Relaxed structures from a DFT study of P on O's site in La2O3 (P-3m1)

They can include metastable forms and reference structures, such as a clean host or a free molecule. Learned potentials proposed many of the starting structures, and made any amorphous part.

A periodic cell (La48O71P, charge -1), relaxed in r2SCAN:
120
Lattice="-11.8058 -6.8161 0 0 -13.6322 0 -7.8705 0 12.2532" pbc="T T T"
La -11.803 -18.174 1.533
La -5.9 -14.784 1.471
La -9.827 -14.744 1.473
La -11.819 -11.35 1.472
La -7.869 -11.358 1.453
La -3.956 -11.362 1.472
La -9.821 -7.967 1.472
La -5.886 -7.94 1.471
La -1.979 -7.912 1.469
La -7.829 -4.55 1.47
La -3.934 -4.54 1.456
La -1.992 -1.164 1.473
O -7.883 -15.91 2.101
O -11.806 -15.815 2.134
O -9.843 -12.46 2.119
O -5.928 -12.516 2.117
O -2.039 -12.54 2.136
O -11.802 -9.07 2.104
O -7.836 -9.097 2.119
O -3.92 -9.095 2.101
O -9.76 -5.718 2.135
O -5.871 -5.697 2.148
O -1.964 -5.643 2.148
O -3.965 -2.285 2.15
O -5.919 -14.775 3.912
O -13.831 -14.667 3.912
O -9.782 -14.665 3.909
O -7.869 -11.357 3.901
O -4.05 -11.362 3.909
O -11.802 -11.338 3.913
O -13.827 -8.052 3.915
O -9.776 -8.047 3.909
O -5.884 -7.962 3.913
O -7.752 -4.538 3.912
O -3.934 -4.541 3.921
P -11.805 -18.171 4.348
La -14.094 -19.502 4.59
La -7.887 -15.91 4.591
La -11.809 -15.529 4.589
La -5.979 -12.535 4.598
La -13.78 -12.408 4.611
La -9.831 -12.407 4.598
La -11.8 -9.064 4.592
La -7.796 -9.131 4.6
La -3.915 -9.099 4.588
La -9.506 -5.861 4.59
La -5.824 -5.715 4.61
La -4.003 -2.319 4.612
O -4.024 -13.691 6.084
O -7.841 -13.598 6.124
O -11.813 -13.522 6.082
O -13.783 -10.262 6.138
O -9.822 -10.262 6.124
O -5.942 -10.215 6.123
O -7.771 -6.862 6.085
O -3.963 -6.784 6.137
O -5.861 -3.396 6.138
O -14.146 -16.825 6.287
O -11.805 -7.241 6.29
O -9.46 -3.192 6.287
La -11.805 -4.542 7.491
La -13.853 -14.795 7.647
La -13.707 -8.006 7.646
La -7.853 -4.46 7.649
La -15.755 -18.1 7.654
La -9.764 -14.792 7.653
La -15.74 -11.359 7.663
La -11.804 -11.411 7.668
La -7.869 -11.359 7.661
La -9.893 -7.997 7.654
La -5.948 -7.926 7.67
La -5.856 -1.105 7.669
O -11.806 -15.914 8.187
O -13.76 -5.673 8.19
O -9.848 -5.668 8.194
O -13.783 -12.502 8.325
O -9.823 -12.501 8.321
O -5.904 -12.478 8.324
O -15.728 -9.093 8.326
O -7.882 -9.097 8.323
O -5.902 -5.666 8.327
O -15.833 -15.858 8.406
O -11.795 -9.189 8.405
O -7.783 -2.212 8.406
O -11.806 -4.54 10.012
O -15.722 -18.16 10.094
O -13.781 -14.8 10.085
O -9.835 -14.788 10.092
O -17.757 -14.746 10.139
O -15.741 -11.358 10.11
O -11.799 -11.41 10.138
O -7.87 -11.358 10.095
O -17.663 -7.918 10.138
O -13.737 -7.941 10.085
O -9.858 -7.934 10.095
O -7.894 -4.514 10.088
La -11.807 -15.92 10.691
La -17.728 -12.477 10.746
La -13.778 -12.52 10.744
La -15.713 -9.077 10.746
La -13.755 -5.67 10.691
La -9.854 -5.658 10.701
La -17.699 -19.288 10.763
La -15.774 -15.886 10.777
La -9.823 -12.513 10.761
La -11.799 -9.122 10.777
La -7.895 -9.088 10.762
La -7.839 -2.244 10.776
O -17.728 -17.05 12.242
O -11.827 -13.683 12.236
O -15.752 -13.63 12.227
O -7.872 -13.604 12.243
O -17.702 -10.21 12.227
O -13.765 -10.232 12.228
O -9.815 -10.234 12.241
O -15.681 -6.807 12.235
O -11.79 -6.775 12.231
O -7.903 -6.765 12.237
O -13.746 -3.438 12.23
O -9.878 -3.408 12.234

A periodic cell (La48O71P, charge +1), relaxed in r2SCAN:
120
Lattice="-11.8058 -6.8161 0 0 -13.6322 0 -7.8705 0 12.2532" pbc="T T T"
O -7.863 -13.611 0.011
O -0.014 -13.551 0.004
O -1.913 -10.243 0.008
O -5.894 -3.398 0.011
O -9.878 -17.05 0.063
O -3.843 -13.598 0.053
La -9.838 -7.993 1.448
La -2.01 -7.864 1.448
La -3.954 -4.495 1.448
La -11.718 -18.102 1.52
La -5.884 -14.753 1.472
La -9.82 -14.703 1.472
La -7.819 -11.353 1.458
La -11.811 -11.325 1.478
La -3.879 -11.35 1.528
La -5.896 -7.943 1.471
La -7.842 -4.532 1.464
La -1.96 -1.06 1.523
O -7.879 -15.89 2.14
O -5.865 -12.5 2.147
O -9.824 -12.433 2.116
O -11.834 -9.051 2.124
O -7.837 -9.095 2.107
O -3.924 -9.084 2.111
O -5.889 -5.676 2.126
O -1.982 -5.591 2.12
O -11.826 -15.77 2.163
O -9.771 -5.729 2.171
O -3.932 -2.229 2.151
O -1.851 -12.407 2.323
O -5.949 -14.779 3.93
O -13.898 -14.595 3.893
O -9.77 -14.647 3.928
O -7.822 -11.353 3.899
O -11.804 -11.344 3.921
O -9.78 -8.109 3.892
O -5.902 -7.936 3.913
O -7.769 -4.514 3.935
O -3.945 -4.488 3.902
O -3.971 -11.355 3.961
O -13.814 -7.953 3.957
La -7.87 -15.883 4.538
La -11.87 -15.362 4.55
P -11.563 -17.999 4.641
La -5.918 -12.514 4.607
La -9.796 -12.367 4.595
La -13.811 -12.34 4.591
La -7.781 -9.152 4.593
La -11.818 -9.069 4.608
La -3.939 -9.069 4.608
La -9.445 -5.97 4.553
La -5.807 -5.68 4.595
La -3.973 -2.257 4.609
La -13.968 -19.41 4.724
O -10.309 -17.279 5.644
O -3.981 -13.642 6.011
O -7.876 -13.575 6.121
O -11.767 -13.5 6.128
O -13.793 -10.235 6.119
O -9.808 -10.25 6.132
O -5.934 -10.184 6.141
O -7.766 -6.824 6.117
O -3.975 -6.756 6.148
O -5.886 -3.422 6.13
O -14.15 -16.813 6.288
O -11.832 -7.223 6.262
La -7.797 -4.598 7.65
La -11.867 -4.54 7.597
La -5.943 -1.132 7.614
La -15.779 -18.082 7.671
La -13.853 -14.774 7.673
La -9.862 -14.629 7.653
La -11.815 -11.364 7.668
La -15.739 -11.347 7.66
La -7.86 -11.319 7.651
La -13.743 -8 7.659
La -9.912 -7.987 7.661
La -5.931 -7.934 7.678
O -7.973 -2.309 8.137
O -11.787 -15.889 8.211
O -13.817 -5.682 8.22
O -9.853 -5.638 8.198
O -13.781 -12.477 8.324
O -9.826 -12.454 8.327
O -5.909 -12.503 8.284
O -15.779 -9.069 8.29
O -7.886 -9.056 8.325
O -5.902 -5.666 8.346
O -15.81 -15.839 8.429
O -11.819 -9.151 8.407
O -9.836 -14.725 10.037
O -17.781 -7.96 10.039
O -7.875 -4.524 10.036
O -15.753 -18.145 10.116
O -13.756 -14.764 10.123
O -11.796 -11.378 10.124
O -15.742 -11.338 10.11
O -7.845 -11.324 10.076
O -13.778 -7.944 10.097
O -9.871 -7.92 10.101
O -11.84 -4.526 10.05
O -17.74 -14.734 10.165
La -17.72 -19.315 10.73
La -11.781 -15.893 10.713
La -15.772 -9.06 10.723
La -13.793 -5.676 10.718
La -9.861 -5.65 10.7
La -7.919 -2.275 10.711
La -15.753 -15.868 10.795
La -17.717 -12.465 10.78
La -13.764 -12.469 10.756
La -9.806 -12.454 10.781
La -11.828 -9.105 10.787
La -7.899 -9.059 10.756
O -17.745 -10.171 12.208
O -13.758 -10.233 12.233
O -15.756 -6.817 12.194
O -11.8 -6.771 12.233
O -7.903 -6.733 12.234
O -9.852 -3.359 12.155

A periodic cell (La48O71P, charge +3), relaxed in r2SCAN:
120
Lattice="-11.8058 -6.8161 0 0 -13.6322 0 -7.8705 0 12.2532" pbc="T T T"
O -6.015 -17.078 0.02
O -9.765 -16.975 0.032
O -2.101 -10.182 0.044
O -3.94 -6.825 0.022
O -3.732 -13.497 0.108
O -5.825 -10.268 0.059
O -8.126 -6.689 0.098
La -11.833 -17.867 0.79
La -9.83 -14.762 1.51
La -5.911 -14.765 1.515
La -11.808 -11.42 1.491
La -7.869 -11.338 1.511
La -3.944 -11.341 1.523
La -9.926 -7.967 1.504
La -5.922 -7.952 1.518
La -2.014 -7.943 1.51
La -7.9 -4.515 1.5
La -3.96 -4.543 1.494
La -1.915 -1.147 1.496
O -11.826 -9.247 2.119
O -7.904 -9.06 2.147
O -5.945 -5.669 2.14
O -1.987 -5.676 2.146
O -3.932 -2.261 2.117
O -11.825 -16.008 2.162
O -7.864 -15.898 2.188
O -9.83 -12.494 2.157
O -5.903 -12.493 2.158
O -3.972 -9.088 2.199
O -13.202 -19.075 2.437
O -10.451 -5.441 2.433
P -11.825 -6.223 3.012
O -13.795 -14.756 3.928
O -9.851 -14.756 3.934
O -5.922 -14.772 3.942
O -3.91 -11.411 3.936
O -13.854 -7.897 3.945
O -7.937 -4.581 3.904
O -3.949 -4.539 3.928
O -11.816 -11.365 3.991
O -7.884 -11.334 3.953
O -9.798 -7.893 3.97
O -5.901 -7.948 3.953
La -7.886 -15.904 4.595
La -11.824 -15.83 4.606
La -13.792 -12.486 4.598
La -9.842 -12.485 4.604
La -5.94 -12.496 4.603
La -7.874 -9.072 4.6
La -3.938 -9.093 4.598
La -11.833 -9.047 4.557
La -5.912 -5.665 4.589
La -3.956 -2.28 4.584
La -13.931 -19.344 4.935
La -9.708 -5.687 4.924
O -13.602 -17.126 5.961
O -10.047 -17.109 5.957
O -11.832 -13.772 6.052
O -7.881 -13.63 6.089
O -3.967 -13.608 6.106
O -13.779 -10.191 6.127
O -5.888 -10.235 6.138
O -3.947 -6.821 6.116
O -7.853 -6.737 6.082
O -5.942 -3.42 6.102
O -9.874 -10.174 6.154
O -11.842 -6.847 6.305
La -9.864 -14.762 7.6
La -15.723 -11.347 7.611
La -11.83 -11.308 7.599
La -7.905 -11.314 7.604
La -9.937 -7.956 7.635
La -5.84 -7.929 7.577
La -5.946 -1.154 7.586
La -15.834 -18.163 7.681
La -13.741 -14.735 7.652
La -13.796 -7.97 7.7
La -7.8 -4.561 7.699
La -11.834 -4.547 7.683
O -9.849 -12.488 8.23
O -7.87 -9.027 8.225
O -7.922 -2.293 8.241
O -15.683 -15.904 8.257
O -11.813 -15.911 8.32
O -13.766 -12.493 8.271
O -5.979 -12.493 8.278
O -15.783 -9.091 8.289
O -13.842 -5.661 8.278
O -5.864 -5.671 8.303
O -9.82 -5.647 8.259
O -11.858 -9.098 8.354
O -9.865 -14.767 10.022
O -17.658 -14.741 10.009
O -11.824 -11.353 10.042
O -17.745 -7.976 10.014
O -9.885 -7.919 10.047
O -15.797 -18.171 10.065
O -13.727 -14.736 10.14
O -15.715 -11.338 10.089
O -11.844 -4.552 10.12
O -7.853 -4.564 10.109
O -7.905 -11.256 10.23
O -13.844 -7.925 10.164
La -9.904 -12.53 10.649
La -7.857 -8.897 10.57
La -17.729 -19.377 10.673
La -15.714 -15.884 10.74
La -13.773 -12.46 10.741
La -15.816 -9.096 10.739
La -9.857 -5.662 10.74
La -7.906 -2.275 10.725
La -11.777 -15.917 10.752
La -17.664 -12.488 10.751
La -11.846 -9.083 10.776
La -13.817 -5.647 10.753
O -15.767 -13.64 12.24
O -7.892 -13.646 12.158
O -17.687 -10.157 12.234
O -7.864 -6.882 12.208
O -9.859 -3.355 12.197

A periodic cell (La48O71P, atomic moments summing to 0.6 μB), relaxed in r2SCAN:
120
Lattice="-11.8058 -6.8161 0 0 -13.6322 0 -7.8705 0 12.2532" pbc="T T T"
O -9.881 -17.069 0.009
O -3.917 -13.654 0.019
O -0.011 -13.587 0.003
O -1.929 -10.254 0.01
La -11.791 -18.166 1.482
La -5.91 -14.781 1.489
La -9.838 -14.733 1.481
La -7.862 -11.362 1.458
La -3.931 -11.378 1.508
La -11.828 -11.347 1.483
La -9.83 -7.969 1.478
La -5.891 -7.953 1.481
La -1.976 -7.914 1.483
La -7.843 -4.561 1.48
La -3.943 -4.539 1.464
La -1.995 -1.133 1.505
O -7.899 -15.92 2.123
O -9.846 -12.452 2.123
O -5.914 -12.515 2.137
O -11.819 -9.062 2.126
O -7.844 -9.1 2.123
O -3.916 -9.106 2.123
O -11.807 -15.835 2.169
O -1.978 -12.504 2.228
O -9.785 -5.712 2.175
O -5.883 -5.701 2.152
O -1.977 -5.644 2.153
O -3.966 -2.279 2.161
O -5.94 -14.785 3.925
O -13.83 -14.664 3.929
O -9.795 -14.661 3.916
O -7.864 -11.361 3.904
O -11.813 -11.345 3.922
O -9.779 -8.054 3.918
O -5.887 -7.965 3.92
O -7.775 -4.553 3.937
O -3.947 -4.54 3.928
O -4.024 -11.382 3.95
O -13.845 -8.022 3.95
P -11.805 -18.167 4.396
La -7.905 -15.916 4.596
La -11.815 -15.485 4.619
La -5.977 -12.537 4.605
La -13.794 -12.399 4.615
La -9.829 -12.398 4.601
La -11.816 -9.072 4.606
La -7.793 -9.144 4.603
La -3.922 -9.098 4.606
La -9.496 -5.903 4.617
La -5.83 -5.719 4.612
La -4.015 -2.314 4.616
La -14.086 -19.501 4.691
O -4.01 -13.681 6.035
O -7.858 -13.612 6.126
O -11.806 -13.534 6.087
O -13.784 -10.266 6.141
O -9.829 -10.267 6.129
O -5.946 -10.209 6.13
O -7.793 -6.87 6.08
O -3.974 -6.786 6.149
O -5.891 -3.402 6.143
O -9.653 -16.887 6.187
O -14.13 -16.831 6.291
O -11.82 -7.24 6.267
La -11.812 -4.523 7.544
La -9.799 -14.776 7.65
La -7.87 -4.488 7.649
La -15.766 -18.09 7.665
La -13.863 -14.79 7.67
La -15.754 -11.36 7.671
La -11.816 -11.405 7.672
La -7.876 -11.359 7.655
La -13.717 -8.013 7.662
La -9.907 -8.01 7.66
La -5.95 -7.931 7.674
La -5.894 -1.127 7.656
O -11.82 -15.899 8.228
O -13.781 -5.681 8.192
O -9.855 -5.68 8.204
O -13.796 -12.498 8.334
O -9.836 -12.506 8.315
O -5.904 -12.496 8.303
O -15.747 -9.088 8.314
O -7.887 -9.093 8.322
O -5.929 -5.663 8.324
O -7.836 -2.245 8.349
O -15.832 -15.854 8.417
O -11.811 -9.185 8.411
O -11.818 -4.542 10.035
O -15.734 -18.161 10.098
O -13.787 -14.788 10.116
O -9.843 -14.784 10.084
O -17.758 -14.743 10.145
O -15.757 -11.355 10.113
O -11.809 -11.41 10.136
O -7.869 -11.361 10.084
O -17.705 -7.938 10.109
O -13.755 -7.948 10.096
O -9.867 -7.944 10.101
O -7.903 -4.524 10.078
La -17.706 -19.303 10.746
La -11.809 -15.919 10.718
La -15.739 -9.074 10.748
La -13.769 -5.674 10.703
La -9.864 -5.67 10.709
La -15.776 -15.888 10.793
La -17.741 -12.476 10.758
La -13.788 -12.505 10.762
La -9.828 -12.509 10.753
La -11.813 -9.127 10.789
La -7.9 -9.09 10.752
La -7.871 -2.26 10.768
O -17.723 -10.197 12.23
O -13.766 -10.236 12.234
O -15.722 -6.813 12.23
O -11.799 -6.79 12.242
O -7.91 -6.779 12.247
O -9.874 -3.401 12.235
O -15.759 -13.633 12.25
O -13.764 -3.435 12.251

A periodic cell (La48O71P, charge +2, atomic moments summing to 0.6 μB), relaxed in r2SCAN:
120
Lattice="-11.8058 -6.8161 0 0 -13.6322 0 -7.8705 0 12.2532" pbc="T T T"
O -7.871 -13.638 0.015
O -3.845 -13.598 0.035
O -0.022 -13.564 0.014
O -1.893 -10.254 0.019
O -0.023 -6.807 0.021
O -5.905 -3.404 0.019
O -9.888 -17.044 0.084
La -11.74 -18.152 1.428
La -9.854 -14.755 1.531
La -5.894 -14.764 1.477
La -7.834 -11.376 1.466
La -3.891 -11.355 1.532
La -11.802 -11.339 1.498
La -9.833 -8.014 1.451
La -5.888 -7.963 1.485
La -1.986 -7.893 1.48
La -7.847 -4.537 1.488
La -3.951 -4.511 1.458
La -1.969 -1.073 1.528
O -5.873 -12.512 2.149
O -11.84 -9.057 2.143
O -7.832 -9.113 2.114
O -3.914 -9.094 2.14
O -5.894 -5.688 2.135
O -1.972 -5.608 2.13
O -7.885 -15.897 2.18
O -9.834 -12.479 2.152
O -9.766 -5.741 2.176
O -3.937 -2.241 2.151
O -11.832 -15.86 2.262
O -1.862 -12.42 2.336
O -5.947 -14.785 3.94
O -13.893 -14.6 3.923
O -7.837 -11.375 3.903
O -11.803 -11.325 3.936
O -9.778 -8.14 3.897
O -5.899 -7.953 3.929
O -3.946 -4.505 3.903
O -9.81 -14.706 4.033
O -3.99 -11.363 3.969
O -13.823 -7.97 3.97
O -7.772 -4.523 3.973
P -11.585 -18.075 4.486
La -7.839 -15.887 4.564
La -5.935 -12.522 4.615
La -9.811 -12.39 4.611
La -13.805 -12.341 4.603
La -7.777 -9.182 4.599
La -11.82 -9.064 4.609
La -3.939 -9.08 4.619
La -9.42 -6.018 4.563
La -5.8 -5.697 4.604
La -3.98 -2.282 4.613
La -14.024 -19.442 4.728
La -11.928 -15.402 4.657
O -10.444 -17.45 5.526
O -3.986 -13.657 6.026
O -7.866 -13.563 6.14
O -11.806 -13.495 6.12
O -13.793 -10.226 6.129
O -9.813 -10.244 6.139
O -5.926 -10.204 6.146
O -7.772 -6.85 6.138
O -5.866 -3.43 6.139
O -11.83 -6.994 6.204
O -3.974 -6.765 6.159
O -14.049 -16.863 6.259
La -5.939 -1.148 7.624
La -15.783 -18.093 7.679
La -13.841 -14.767 7.686
La -9.845 -14.617 7.665
La -15.732 -11.354 7.673
La -11.819 -11.339 7.657
La -7.855 -11.328 7.658
La -13.767 -7.992 7.666
La -9.881 -7.968 7.66
La -5.915 -7.946 7.675
La -11.896 -4.579 7.651
La -7.772 -4.615 7.68
O -7.98 -2.328 8.123
O -11.763 -15.901 8.18
O -9.844 -5.623 8.216
O -13.772 -12.478 8.332
O -5.899 -12.517 8.292
O -9.836 -12.449 8.324
O -15.768 -9.071 8.303
O -11.817 -9.1 8.349
O -7.886 -9.059 8.318
O -13.837 -5.693 8.257
O -15.785 -15.856 8.407
O -5.885 -5.681 8.36
O -9.83 -14.727 10.035
O -17.786 -7.986 10.046
O -15.761 -18.148 10.123
O -17.728 -14.753 10.145
O -13.743 -14.77 10.118
O -15.737 -11.349 10.127
O -11.796 -11.348 10.106
O -7.843 -11.339 10.088
O -13.78 -7.953 10.095
O -9.86 -7.918 10.084
O -11.85 -4.538 10.055
O -7.861 -4.547 10.066
La -17.713 -19.337 10.724
La -11.774 -15.898 10.717
La -15.765 -9.073 10.739
La -7.889 -9.063 10.747
La -9.862 -5.658 10.721
La -7.922 -2.293 10.728
La -15.746 -15.871 10.796
La -17.699 -12.495 10.8
La -13.751 -12.468 10.761
La -9.823 -12.456 10.769
La -11.822 -9.084 10.773
La -13.812 -5.686 10.75
O -17.746 -10.193 12.243
O -13.736 -10.238 12.243
O -15.758 -6.83 12.189
O -11.787 -6.794 12.236
O -9.855 -3.362 12.153

A periodic cell (La48O71P, charge +5), relaxed in r2SCAN:
120
Lattice="-11.8058 -6.8161 0 0 -13.6322 0 -7.8705 0 12.2532" pbc="T T T"
O -3.835 -6.876 0.03
O -6.007 -3.458 0.025
O -1.963 -3.289 0.026
O -11.796 -13.96 0.105
O -7.978 -13.696 0.057
O -3.655 -13.456 0.103
O -5.79 -10.283 0.057
O -9.842 -10.093 0.056
O -8.163 -6.658 0.103
La -11.805 -18.174 0.412
La -9.827 -14.77 1.517
La -5.934 -14.779 1.532
La -7.871 -11.356 1.526
La -11.801 -11.324 1.53
La -3.937 -11.345 1.516
La -9.85 -7.959 1.518
La -5.875 -7.972 1.529
La -1.983 -7.965 1.499
La -7.875 -4.52 1.498
La -3.935 -4.541 1.497
La -1.946 -1.14 1.492
O -9.85 -12.494 2.148
O -5.896 -12.504 2.15
O -7.865 -9.074 2.149
O -5.921 -5.686 2.112
O -1.951 -5.689 2.116
O -3.932 -2.25 2.114
O -7.888 -15.907 2.191
O -11.802 -9.068 2.188
O -3.921 -9.099 2.191
O -13.056 -18.926 2.517
O -11.828 -16.715 2.517
O -10.526 -5.252 2.515
P -11.803 -18.176 3.174
O -13.69 -14.778 3.897
O -9.943 -14.774 3.929
O -3.875 -11.446 3.927
O -5.873 -7.96 3.948
O -13.803 -7.87 3.893
O -9.792 -7.853 3.928
O -7.922 -4.608 3.896
O -3.936 -4.541 3.91
O -5.925 -14.787 3.95
O -7.87 -11.357 3.96
O -11.812 -11.327 3.95
La -7.911 -15.924 4.599
La -13.779 -12.489 4.576
La -9.85 -12.478 4.596
La -5.909 -12.512 4.598
La -7.851 -9.081 4.596
La -3.895 -9.112 4.599
La -11.801 -9.037 4.596
La -5.896 -5.677 4.571
La -3.933 -2.276 4.573
La -13.897 -19.411 4.937
La -11.831 -15.744 4.938
La -9.687 -5.735 4.94
O -13.731 -17.075 6.065
O -9.888 -17.057 6.065
O -7.911 -13.685 6.11
O -15.706 -13.644 6.123
O -11.871 -13.635 6.089
O -13.779 -10.182 6.122
O -9.866 -10.16 6.112
O -5.837 -10.225 6.109
O -15.703 -6.866 6.089
O -11.797 -6.761 6.067
O -7.841 -6.755 6.09
O -5.931 -3.432 6.126
La -15.755 -18.118 7.633
La -9.784 -14.783 7.634
La -15.739 -11.357 7.609
La -7.871 -11.358 7.577
La -11.855 -11.309 7.569
La -9.88 -7.989 7.634
La -5.838 -7.935 7.569
La -5.922 -1.196 7.567
La -13.783 -14.699 7.716
La -13.825 -7.991 7.717
La -7.809 -4.568 7.716
La -11.807 -4.543 7.695
O -9.862 -12.487 8.198
O -5.898 -12.516 8.197
O -7.854 -9.07 8.199
O -15.695 -15.883 8.309
O -11.809 -15.895 8.267
O -13.791 -12.464 8.322
O -15.76 -9.115 8.322
O -11.844 -9.055 8.311
O -13.781 -5.686 8.269
O -9.829 -5.68 8.268
O -5.866 -5.678 8.324
O -7.877 -2.319 8.308
O -15.725 -18.169 10.028
O -9.842 -14.782 10.028
O -17.668 -14.745 10.01
O -11.845 -11.334 10.009
O -17.71 -7.995 10.008
O -9.85 -7.938 10.029
O -15.744 -11.357 10.149
O -11.807 -4.543 10.135
O -13.717 -14.719 10.193
O -7.871 -11.357 10.158
O -13.841 -7.924 10.195
O -7.859 -4.614 10.194
La -17.599 -19.41 10.554
La -9.982 -12.537 10.555
La -7.836 -8.939 10.557
La -11.769 -15.912 10.748
La -9.866 -5.705 10.749
La -15.721 -15.89 10.755
La -17.653 -12.528 10.767
La -13.776 -12.427 10.763
La -15.797 -9.118 10.763
La -11.826 -9.077 10.755
La -13.785 -5.64 10.751
La -7.869 -2.292 10.754
O -17.684 -16.995 12.239
O -9.889 -10.225 12.24
O -19.648 -6.856 12.236

A periodic cell (La48O71P, charge +4, atomic moments summing to 0.6 μB), relaxed in r2SCAN:
120
Lattice="-11.8058 -6.8161 0 0 -13.6322 0 -7.8705 0 12.2532" pbc="T T T"
O -6.01 -17.09 0.024
O -9.748 -16.968 0.022
O -2.099 -10.181 0.035
O -9.813 -10.111 0.033
O -3.918 -6.817 0.018
O -3.703 -13.497 0.133
O -5.8 -10.27 0.064
O -8.129 -6.692 0.122
La -11.824 -17.837 0.732
La -9.823 -14.75 1.516
La -5.919 -14.761 1.518
La -11.799 -11.365 1.509
La -7.857 -11.352 1.511
La -3.959 -11.333 1.513
La -9.844 -8.012 1.476
La -5.892 -7.952 1.523
La -1.994 -7.93 1.513
La -3.944 -4.556 1.49
La -7.858 -4.507 1.484
La -1.976 -1.196 1.468
O -5.924 -5.671 2.14
O -1.957 -5.662 2.143
O -3.95 -2.275 2.122
O -11.814 -16.012 2.157
O -7.861 -15.899 2.188
O -9.838 -12.477 2.152
O -5.9 -12.494 2.161
O -11.814 -9.142 2.155
O -7.863 -9.076 2.15
O -3.949 -9.085 2.201
O -13.135 -19.07 2.44
O -10.5 -5.434 2.439
P -11.816 -6.128 3.03
O -5.922 -14.776 3.945
O -13.777 -14.745 3.93
O -9.844 -14.745 3.936
O -3.883 -11.429 3.931
O -13.859 -7.877 3.926
O -9.771 -7.874 3.949
O -7.939 -4.599 3.894
O -3.931 -4.54 3.928
O -11.807 -11.329 3.98
O -7.879 -11.337 3.953
O -5.88 -7.954 3.957
La -7.889 -15.911 4.593
La -11.812 -15.824 4.61
La -13.773 -12.477 4.595
La -9.84 -12.474 4.601
La -5.94 -12.501 4.602
La -7.853 -9.079 4.601
La -3.914 -9.101 4.595
La -11.822 -9.021 4.58
La -5.888 -5.67 4.584
La -3.956 -2.286 4.586
La -13.975 -19.378 5
La -9.637 -5.719 4.984
O -13.585 -17.134 5.947
O -10.02 -17.114 5.95
O -11.82 -13.746 6.052
O -15.74 -13.629 6.127
O -7.874 -13.624 6.101
O -3.978 -13.616 6.113
O -13.77 -10.171 6.137
O -5.871 -10.242 6.13
O -7.813 -6.738 6.081
O -5.938 -3.422 6.109
O -9.868 -10.157 6.153
O -11.823 -6.84 6.237
La -13.733 -14.719 7.647
La -9.85 -14.746 7.598
La -15.72 -11.345 7.614
La -11.824 -11.305 7.602
La -7.895 -11.314 7.601
La -9.919 -7.972 7.644
La -5.818 -7.917 7.57
La -5.943 -1.146 7.589
La -15.834 -18.153 7.698
La -13.795 -7.987 7.715
La -11.816 -4.537 7.669
La -7.778 -4.541 7.719
O -9.841 -12.477 8.233
O -7.852 -9.021 8.218
O -9.8 -5.653 8.236
O -15.667 -15.899 8.261
O -11.803 -15.904 8.307
O -13.763 -12.482 8.277
O -5.971 -12.489 8.287
O -15.778 -9.087 8.298
O -13.825 -5.665 8.25
O -5.857 -5.665 8.319
O -7.913 -2.278 8.253
O -11.847 -9.088 8.356
O -9.859 -14.758 10.029
O -17.64 -14.731 10.006
O -11.82 -11.348 10.044
O -17.735 -7.97 10.025
O -9.871 -7.911 10.044
O -15.775 -18.172 10.071
O -13.716 -14.728 10.142
O -15.717 -11.333 10.106
O -11.819 -4.548 10.114
O -7.846 -4.539 10.13
O -7.895 -11.249 10.237
O -13.836 -7.922 10.17
La -9.902 -12.519 10.647
La -7.837 -8.881 10.555
La -17.712 -19.37 10.677
La -15.703 -15.878 10.741
La -11.779 -15.913 10.728
La -13.773 -12.451 10.739
La -15.801 -9.094 10.733
La -9.836 -5.668 10.741
La -13.791 -5.642 10.741
La -7.897 -2.25 10.728
La -17.663 -12.492 10.762
La -11.831 -9.078 10.78
O -15.763 -13.636 12.248
O -7.877 -13.614 12.212
O -7.854 -6.869 12.192
O -9.848 -3.305 12.25

A periodic cell (La24O35P, charge +5), relaxed in HSE06:
60
Lattice="7.8705 0 -6.1266 -3.9353 6.8161 -6.1266 3.9353 6.8161 6.1266" pbc="T T T"
O 5.242 8.432 -9.698
P 3.939 9.085 -9.049
O 5.902 5.822 -8.449
O 1.87 5.789 -8.185
La 3.934 4.63 -7.635
La 5.983 7.819 -7.223
La 1.812 7.948 -7.228
O 3.945 6.861 -6.16
O 2.005 10.19 -6.163
O 5.859 10.217 -6.153
O 2.158 3.414 -6.058
O 5.909 3.494 -6.131
O 7.782 6.496 -6.098
O -0.233 7.054 -6.096
La 7.87 2.271 -5.696
La 3.947 2.36 -4.715
La -2.052 5.647 -4.714
La 2.057 5.638 -4.589
La 7.863 9.188 -4.589
La 3.934 9.088 -4.5
La 6.023 5.569 -4.447
La -0.156 9.04 -4.445
La 5.937 12.656 -4.445
O -0.007 4.576 -4.106
O 5.917 7.903 -3.995
O 1.917 7.964 -3.992
O 3.97 11.397 -3.99
O 4.026 4.582 -3.918
O 7.792 11.42 -3.916
O 6.656 1.468 -3.567
O 7.787 3.725 -3.567
O 4.057 2.202 -2.326
O 9.716 5.609 -2.326
O 2.015 5.666 -2.216
O 7.858 9.136 -2.216
O 1.931 12.463 -2.215
O -0.002 2.27 -2.128
O 6.047 5.707 -2.062
O -0.048 8.948 -2.057
O 3.936 9.089 -2.071
La 2.111 1.101 -1.747
La -0.041 4.683 -1.745
La 9.734 7.844 -1.746
La 4.011 4.503 -1.508
La 1.988 7.897 -1.528
La 5.941 7.993 -1.529
La -0.073 11.316 -1.507
La 3.876 11.372 -1.527
La 7.944 4.68 -1.101
O 2.042 3.356 -0.009
O 11.72 6.778 -0.008
O 8.188 6.896 0.031
O 3.847 6.643 0.067
O 1.864 10.389 0.068
La 2.037 5.623 1.41
La 5.822 5.623 1.538
La 3.935 9.09 1.469
O 1.945 7.929 2.019
O 5.932 7.941 2.019
O 3.923 4.446 2.21
